Crystal record: Pb4Te4SeS (P2/m)

Pb4Te4SeS was modelled from Sn2Te2Se (R-3m) by replacing 50% of the Se by S in an ordered pattern, then replacing Sn by Pb.

Method
We optimised the atoms and lattice with plane-wave r2SCAN+rVV10 in our DFT code, keeping the symmetry. For comparison we relaxed it with rVV10 (our DFT code).

Computing times, on virtual CPUs of a shared AMD EPYC server
Method | k-points | One run
r2SCAN+rVV10 (our DFT code) | 7×4×3 | 42 s on 2 CPUs
rVV10 (our DFT code) | 7×4×3 | 69 s on 1 CPU
r2SCAN (our DFT code) | 7×4×3 | 43 s on 1 CPU
HSE06 (our DFT code) | 4×2×2 | 59 s on 2 CPUs
HISS (our DFT code) | 4×2×2 | 61 s on 2 CPUs
One run is the wall time to compute the 10-atom cell from scratch, at fixed geometry with those k-points, plus any analysis of its bands, orbitals and charges, which differs between methods.

A machine-learned potential finds that this structure, once disturbed, distorts and gains at least 29 meV per atom. r2SCAN+rVV10: This metal's phonons change too much with the k-mesh or smearing to give. The formation energy's elemental references include the S8 molecule. The density of states is a broadened average over interpolated bands, and can be 20% or more from the value at the Fermi level itself.

Structure
The crystal is monoclinic (P2/m). Its primitive cell in extended XYZ format, in Å:
10
Lattice="-2.1694 -3.7575 0 -6.4345 3.715 -0.5313 1.5494 -0.8946 -9.4888" pbc="T T T"
S 0 0 0
Se -4.302 -0.021 -0.266
Pb -0.502 -2.215 -7.836
Pb -2.711 1.565 -8.03
Pb -6.552 1.278 -2.184
Pb -2.174 1.255 -1.99
Te -4.241 2.448 -3.929
Te -2.086 -1.3 -3.736
Te -0.644 0.372 -6.091
Te -4.968 0.363 -6.284

Properties
Property | Method and value
Formation energy (eV/atom) | r2SCAN+rVV10 gives −0.291, rVV10 gives −0.241
Volume per atom (Å³) | r2SCAN+rVV10 gives 31.00, rVV10 gives 32.83
Density of states at E_F (states/eV per atom) | r2SCAN+rVV10 gives 0.57, rVV10 gives 0.73

It has no band gap in r2SCAN+rVV10.

Stability
At 0 K, r2SCAN+rVV10 finds it unstable, with imaginary vibration at the zone centre (down to 96i cm⁻¹), though local-orbital LDA in the program CP2K finds no imaginary vibration at the zone centre.